Relaxed structures: Fe7Pb7F34

In Fe7Pb7F34, every Pb atom was replaced by Si or Sn. Each began in the structure of Fe7Pb7F34, and the atoms and the lattice relaxed within its symmetry.

Fe7Pb7F34 (C2/m), spin-polarized, not the ground state, relaxed in HSE06 (our DFT code):
{"group": "C2/m", "cell": {"a": 16.377, "b": 11.333, "c": 7.794, "beta": 102.98}, "sites": [["F", "4i", 0.0766, 0.5, 0.3279], ["F", "4i", 0.096, 0, 0.3022], ["F", "4i", 0.248, 0, 0.7687], ["F", "8j", 0.0066, 0.2204, 0.1908], ["F", "8j", 0.0821, 0.3654, 0.6228], ["F", "8j", 0.0975, 0.1214, 0.6203], ["F", "8j", 0.1269, 0.3654, 0.9852], ["F", "8j", 0.133, 0.1225, 0.9838], ["F", "8j", 0.224, 0.2617, 0.8043], ["F", "8j", 0.2302, 0.1215, 0.4687], ["Fe", "2d", 0, 0.5, 0.5], ["Fe", "4i", 0.1613, 0, 0.5333], ["Fe", "8j", 0.107, 0.2451, 0.8], ["Pb", "2a", 0, 0, 0], ["Pb", "4i", 0.2408, 0.5, 0.9176], ["Pb", "8j", 0.1484, 0.3095, 0.2948]]}

Fe7Pb7F34 (C2/m), spin-polarized, not the ground state, relaxed in PBEsol (our DFT code):
{"group": "C2/m", "cell": {"a": 16.233, "b": 11.146, "c": 7.785, "beta": 103.03}, "sites": [["F", "4i", 0.0716, 0.5, 0.3298], ["F", "4i", 0.096, 0, 0.2992], ["F", "4i", 0.2493, 0.5, 0.2324], ["F", "8j", 0.0094, 0.2176, 0.1885], ["F", "8j", 0.0776, 0.3735, 0.6241], ["F", "8j", 0.0964, 0.1238, 0.6173], ["F", "8j", 0.1253, 0.3697, 0.9873], ["F", "8j", 0.1334, 0.123, 0.9893], ["F", "8j", 0.2233, 0.2658, 0.8058], ["F", "8j", 0.2314, 0.1237, 0.4655], ["Fe", "2d", 0, 0.5, 0.5], ["Fe", "4i", 0.1605, 0, 0.5313], ["Fe", "8j", 0.1046, 0.2455, 0.8022], ["Pb", "2a", 0, 0, 0], ["Pb", "4i", 0.2389, 0.5, 0.9151], ["Pb", "8j", 0.1521, 0.3063, 0.2907]]}

Fe7Pb7F34 (C2/m), spin-polarized, not the ground state, relaxed in r2SCAN (our DFT code):
{"group": "C2/m", "cell": {"a": 16.304, "b": 11.175, "c": 7.693, "beta": 102.56}, "sites": [["F", "4i", 0.0707, 0.5, 0.3245], ["F", "4i", 0.1008, 0, 0.298], ["F", "4i", 0.2481, 0, 0.7712], ["F", "8j", 0.0075, 0.2153, 0.1877], ["F", "8j", 0.0785, 0.3719, 0.6223], ["F", "8j", 0.0972, 0.124, 0.6139], ["F", "8j", 0.1256, 0.3692, 0.9873], ["F", "8j", 0.1343, 0.1235, 0.991], ["F", "8j", 0.2239, 0.2629, 0.8046], ["F", "8j", 0.2341, 0.1221, 0.4664], ["Fe", "2d", 0, 0.5, 0.5], ["Fe", "4i", 0.1635, 0, 0.5345], ["Fe", "8j", 0.106, 0.2454, 0.8019], ["Pb", "2a", 0, 0, 0], ["Pb", "4i", 0.2399, 0.5, 0.9075], ["Pb", "8j", 0.1491, 0.3038, 0.2923]]}

Fe7Pb7F34 (C2/m), spin-polarized, not the ground state, relaxed in r2SCAN+rVV10 (our DFT code):
{"group": "C2/m", "cell": {"a": 16.234, "b": 11.102, "c": 7.577, "beta": 102.2}, "sites": [["F", "4i", 0.0678, 0.5, 0.3159], ["F", "4i", 0.1034, 0, 0.2952], ["F", "4i", 0.248, 0, 0.7732], ["F", "8j", 0.0073, 0.2138, 0.1882], ["F", "8j", 0.0805, 0.3716, 0.6177], ["F", "8j", 0.097, 0.1248, 0.6096], ["F", "8j", 0.124, 0.3712, 0.9858], ["F", "8j", 0.1346, 0.1238, 0.9936], ["F", "8j", 0.2247, 0.2612, 0.8066], ["F", "8j", 0.2364, 0.1216, 0.4636], ["Fe", "2d", 0, 0.5, 0.5], ["Fe", "4i", 0.1654, 0, 0.5353], ["Fe", "8j", 0.1066, 0.2454, 0.802], ["Pb", "2a", 0, 0, 0], ["Pb", "4i", 0.2401, 0.5, 0.8989], ["Pb", "8j", 0.1475, 0.3033, 0.2934]]}

Fe7Pb7F34 (C2/m), spin-polarized, not the ground state, relaxed in PBEsol0 (our DFT code):
{"group": "C2/m", "cell": {"a": 16.189, "b": 11.164, "c": 7.628, "beta": 102.44}, "sites": [["F", "4i", 0.0755, 0.5, 0.3237], ["F", "4i", 0.1, 0, 0.2988], ["F", "4i", 0.2481, 0, 0.7704], ["F", "8j", 0.0062, 0.2176, 0.1888], ["F", "8j", 0.083, 0.3655, 0.6202], ["F", "8j", 0.0979, 0.1221, 0.6172], ["F", "8j", 0.1265, 0.3674, 0.9856], ["F", "8j", 0.1337, 0.1226, 0.9871], ["F", "8j", 0.2251, 0.2607, 0.8056], ["F", "8j", 0.2332, 0.1218, 0.4667], ["Fe", "2d", 0, 0.5, 0.5], ["Fe", "4i", 0.1638, 0, 0.5341], ["Fe", "8j", 0.1076, 0.2452, 0.8011], ["Pb", "2a", 0, 0, 0], ["Pb", "4i", 0.2409, 0.5, 0.9099], ["Pb", "8j", 0.1474, 0.3077, 0.2962]]}

Fe7Pb7F34 (C2/m), spin-polarized, not the ground state, relaxed in LDA+U (SIESTA):
{"group": "C2/m", "cell": {"a": 16.018, "b": 10.871, "c": 7.342, "beta": 101.9}, "sites": [["F", "4i", 0.0648, 0.5, 0.2986], ["F", "4i", 0.1127, 0, 0.2864], ["F", "4i", 0.2497, 0.5, 0.2245], ["F", "8j", 0.0064, 0.2068, 0.1901], ["F", "8j", 0.0872, 0.3685, 0.6069], ["F", "8j", 0.0953, 0.126, 0.5966], ["F", "8j", 0.1213, 0.3758, 0.9771], ["F", "8j", 0.1351, 0.1232, 0.9959], ["F", "8j", 0.2274, 0.2583, 0.8105], ["F", "8j", 0.2403, 0.123, 0.4586], ["Fe", "2d", 0, 0.5, 0.5], ["Fe", "4i", 0.1693, 0, 0.5387], ["Fe", "8j", 0.1084, 0.2441, 0.8004], ["Pb", "2a", 0, 0, 0], ["Pb", "4i", 0.2389, 0.5, 0.8742], ["Pb", "8j", 0.1434, 0.3047, 0.2949]]}

Fe7Sn7F34 (C2/m), spin-polarized, not the ground state, relaxed in PBEsol (our DFT code) (doubtful: two programs disagree under PBEsol):
{"group": "C2/m", "cell": {"a": 15.818, "b": 11.237, "c": 7.793, "beta": 102.86}, "sites": [["F", "4i", 0.0782, 0.5, 0.3368], ["F", "4i", 0.0906, 0, 0.2927], ["F", "4i", 0.2489, 0, 0.7763], ["F", "8j", 0.0118, 0.2184, 0.1791], ["F", "8j", 0.0752, 0.3744, 0.6328], ["F", "8j", 0.0902, 0.1225, 0.6174], ["F", "8j", 0.1312, 0.3636, 0.9977], ["F", "8j", 0.136, 0.1174, 0.9823], ["F", "8j", 0.2256, 0.2582, 0.7982], ["F", "8j", 0.2298, 0.1233, 0.4763], ["Fe", "2d", 0, 0.5, 0.5], ["Fe", "4i", 0.1536, 0, 0.526], ["Fe", "8j", 0.1031, 0.245, 0.8014], ["Sn", "2a", 0, 0, 0], ["Sn", "4i", 0.2427, 0.5, 0.935], ["Sn", "8j", 0.1565, 0.3095, 0.2914]]}

Fe7Sn7F34 (C2/m), spin-polarized, not the ground state, relaxed in r2SCAN (our DFT code) (doubtful: two programs disagree under PBEsol):
{"group": "C2/m", "cell": {"a": 15.954, "b": 11.301, "c": 7.706, "beta": 101.9}, "sites": [["F", "4i", 0.0824, 0.5, 0.3407], ["F", "4i", 0.1082, 0, 0.292], ["F", "4i", 0.2488, 0, 0.785], ["F", "8j", 0.0052, 0.2011, 0.1747], ["F", "8j", 0.0711, 0.3721, 0.6385], ["F", "8j", 0.0958, 0.1223, 0.6124], ["F", "8j", 0.1304, 0.3573, 0.0018], ["F", "8j", 0.1416, 0.116, 0.9837], ["F", "8j", 0.2269, 0.2549, 0.7935], ["F", "8j", 0.2411, 0.1208, 0.4892], ["Fe", "2d", 0, 0.5, 0.5], ["Fe", "4i", 0.1625, 0, 0.5316], ["Fe", "8j", 0.1057, 0.2431, 0.8012], ["Sn", "2a", 0, 0, 0], ["Sn", "4i", 0.2462, 0.5, 0.9287], ["Sn", "8j", 0.1535, 0.3048, 0.2915]]}

Fe7Sn7F34 (C2/m), spin-polarized, not the ground state, relaxed in r2SCAN+rVV10 (our DFT code):
{"group": "C2/m", "cell": {"a": 15.831, "b": 11.241, "c": 7.606, "beta": 101.65}, "sites": [["F", "4i", 0.0811, 0.5, 0.3338], ["F", "4i", 0.1067, 0, 0.2909], ["F", "4i", 0.2471, 0, 0.7851], ["F", "8j", 0.0066, 0.2039, 0.1749], ["F", "8j", 0.0731, 0.3725, 0.6357], ["F", "8j", 0.0944, 0.1229, 0.6114], ["F", "8j", 0.129, 0.3598, 0.0029], ["F", "8j", 0.1407, 0.1167, 0.9869], ["F", "8j", 0.2277, 0.2546, 0.7966], ["F", "8j", 0.2411, 0.1207, 0.4852], ["Fe", "2d", 0, 0.5, 0.5], ["Fe", "4i", 0.1626, 0, 0.5325], ["Fe", "8j", 0.106, 0.2436, 0.8025], ["Sn", "2a", 0, 0, 0], ["Sn", "4i", 0.2455, 0.5, 0.9245], ["Sn", "8j", 0.1513, 0.3036, 0.2941]]}

Fe7Sn7F34 (C2/m), spin-polarized, not the ground state, relaxed in PBEsol0 (our DFT code):
{"group": "C2/m", "cell": {"a": 15.894, "b": 11.253, "c": 7.641, "beta": 101.5}, "sites": [["F", "4i", 0.0866, 0.5, 0.3342], ["F", "4i", 0.1119, 0, 0.2932], ["F", "4i", 0.2497, 0.5, 0.2151], ["F", "8j", 0.0027, 0.1987, 0.1763], ["F", "8j", 0.0753, 0.3651, 0.6357], ["F", "8j", 0.099, 0.1206, 0.6145], ["F", "8j", 0.1295, 0.3554, 0.9975], ["F", "8j", 0.1419, 0.1151, 0.9819], ["F", "8j", 0.228, 0.2528, 0.7949], ["F", "8j", 0.2436, 0.1203, 0.4905], ["Fe", "2d", 0, 0.5, 0.5], ["Fe", "4i", 0.1657, 0, 0.5315], ["Fe", "8j", 0.1078, 0.2419, 0.8007], ["Sn", "2a", 0, 0, 0], ["Sn", "4i", 0.2473, 0.5, 0.9275], ["Sn", "8j", 0.1508, 0.3099, 0.2929]]}

Fe7Sn7F34 (C2/m), spin-polarized, not the ground state, relaxed in LDA+U (SIESTA):
{"group": "C2/m", "cell": {"a": 15.617, "b": 10.944, "c": 7.362, "beta": 101.62}, "sites": [["F", "4i", 0.0743, 0.5, 0.3097], ["F", "4i", 0.1045, 0, 0.2862], ["F", "4i", 0.2469, 0, 0.7785], ["F", "8j", 0.0096, 0.2114, 0.1791], ["F", "8j", 0.0842, 0.3694, 0.6176], ["F", "8j", 0.0899, 0.1246, 0.6043], ["F", "8j", 0.1261, 0.3711, 0.9924], ["F", "8j", 0.1363, 0.1183, 0.9916], ["F", "8j", 0.2297, 0.2566, 0.8076], ["F", "8j", 0.2371, 0.1243, 0.4676], ["Fe", "2d", 0, 0.5, 0.5], ["Fe", "4i", 0.1629, 0, 0.5347], ["Fe", "8j", 0.1075, 0.2443, 0.8038], ["Sn", "2a", 0, 0, 0], ["Sn", "4i", 0.2402, 0.5, 0.903], ["Sn", "8j", 0.1466, 0.3064, 0.301]]}

Fe7Sn7F34 (C2/m), held on the lattice of Fe7Pb7F34, spin-polarized, relaxed in HSE06 (our DFT code):
{"group": "C2/m", "cell": {"a": 16.372, "b": 11.344, "c": 7.788, "beta": 102.97}, "sites": [["F", "4i", 0.0888, 0.5, 0.3359], ["F", "4i", 0.1093, 0, 0.2922], ["F", "4i", 0.2491, 0.5, 0.2141], ["F", "8j", 0.0001, 0.1995, 0.8211], ["F", "8j", 0.0751, 0.3649, 0.6327], ["F", "8j", 0.099, 0.1197, 0.6123], ["F", "8j", 0.1307, 0.3556, 0.9925], ["F", "8j", 0.1427, 0.1152, 0.9794], ["F", "8j", 0.2257, 0.2527, 0.7924], ["F", "8j", 0.2407, 0.1194, 0.4925], ["Fe", "2d", 0, 0.5, 0.5], ["Fe", "4i", 0.1634, 0, 0.5291], ["Fe", "8j", 0.1078, 0.2415, 0.7972], ["Sn", "2a", 0, 0, 0], ["Sn", "4i", 0.2483, 0.5, 0.929], ["Sn", "8j", 0.1536, 0.314, 0.2879]]}

Fe7Sn7F34 (C2/m), held on the lattice of Fe7Pb7F34, spin-polarized, relaxed in PBEsol (our DFT code):
{"group": "C2/m", "cell": {"a": 16.233, "b": 11.146, "c": 7.785, "beta": 103.02}, "sites": [["F", "4i", 0.079, 0.5, 0.3413], ["F", "4i", 0.101, 0, 0.2892], ["F", "4i", 0.2491, 0.5, 0.2215], ["F", "8j", 0.0065, 0.2088, 0.1789], ["F", "8j", 0.0731, 0.3738, 0.6343], ["F", "8j", 0.0946, 0.1225, 0.6125], ["F", "8j", 0.1325, 0.3629, 0.9957], ["F", "8j", 0.1385, 0.1171, 0.9836], ["F", "8j", 0.2248, 0.2573, 0.7959], ["F", "8j", 0.2349, 0.1239, 0.4823], ["Fe", "2d", 0, 0.5, 0.5], ["Fe", "4i", 0.1583, 0, 0.5257], ["Fe", "8j", 0.1041, 0.2435, 0.8002], ["Sn", "2a", 0, 0, 0], ["Sn", "4i", 0.2446, 0.5, 0.9324], ["Sn", "8j", 0.1583, 0.308, 0.2874]]}

Fe7Sn7F34 (C2/m), held on the lattice of Fe7Pb7F34, spin-polarized, relaxed in r2SCAN (our DFT code):
{"group": "C2/m", "cell": {"a": 16.302, "b": 11.175, "c": 7.693, "beta": 102.56}, "sites": [["F", "4i", 0.0805, 0.5, 0.3396], ["F", "4i", 0.1115, 0, 0.2902], ["F", "4i", 0.2481, 0, 0.7862], ["F", "8j", 0.0019, 0.1989, 0.1762], ["F", "8j", 0.0718, 0.3724, 0.6366], ["F", "8j", 0.0977, 0.1228, 0.6086], ["F", "8j", 0.1316, 0.359, 0.9999], ["F", "8j", 0.1425, 0.1165, 0.9857], ["F", "8j", 0.2263, 0.2547, 0.7936], ["F", "8j", 0.2423, 0.1216, 0.4913], ["Fe", "2d", 0, 0.5, 0.5], ["Fe", "4i", 0.1643, 0, 0.5318], ["Fe", "8j", 0.1066, 0.2426, 0.8], ["Sn", "2a", 0, 0, 0], ["Sn", "4i", 0.2471, 0.5, 0.9256], ["Sn", "8j", 0.1548, 0.3037, 0.2881]]}

Fe7Sn7F34 (C2/m), held on the lattice of Fe7Pb7F34, spin-polarized, relaxed in r2SCAN+rVV10 (our DFT code):
{"group": "C2/m", "cell": {"a": 16.232, "b": 11.105, "c": 7.578, "beta": 102.2}, "sites": [["F", "4i", 0.0795, 0.5, 0.332], ["F", "4i", 0.1116, 0, 0.289], ["F", "4i", 0.2462, 0, 0.7875], ["F", "8j", 0.0028, 0.2015, 0.1775], ["F", "8j", 0.0738, 0.3728, 0.633], ["F", "8j", 0.097, 0.1235, 0.6069], ["F", "8j", 0.1301, 0.3617, 0.001], ["F", "8j", 0.1412, 0.1172, 0.989], ["F", "8j", 0.227, 0.2544, 0.7969], ["F", "8j", 0.2434, 0.1213, 0.4887], ["Fe", "2d", 0, 0.5, 0.5], ["Fe", "4i", 0.1654, 0, 0.5334], ["Fe", "8j", 0.1071, 0.2434, 0.8009], ["Sn", "2a", 0, 0, 0], ["Sn", "4i", 0.2475, 0.5, 0.9203], ["Sn", "8j", 0.1522, 0.3027, 0.2902]]}

Fe7Sn7F34 (C2/m), held on the lattice of Fe7Pb7F34, spin-polarized, relaxed in LDA+U (SIESTA):
{"group": "C2/m", "cell": {"a": 16.016, "b": 10.872, "c": 7.339, "beta": 101.9}, "sites": [["F", "4i", 0.0808, 0.5, 0.3102], ["F", "4i", 0.1095, 0, 0.2854], ["F", "4i", 0.2444, 0, 0.7834], ["F", "8j", 0.0058, 0.2118, 0.1826], ["F", "8j", 0.0846, 0.3704, 0.615], ["F", "8j", 0.0929, 0.1253, 0.6006], ["F", "8j", 0.1279, 0.3718, 0.9909], ["F", "8j", 0.1354, 0.1188, 0.9929], ["F", "8j", 0.2284, 0.2572, 0.8063], ["F", "8j", 0.2403, 0.1241, 0.4735], ["Fe", "2d", 0, 0.5, 0.5], ["Fe", "4i", 0.1663, 0, 0.5364], ["Fe", "8j", 0.1091, 0.2442, 0.8024], ["Sn", "2a", 0, 0, 0], ["Sn", "4i", 0.2432, 0.5, 0.9007], ["Sn", "8j", 0.1449, 0.306, 0.2989]]}
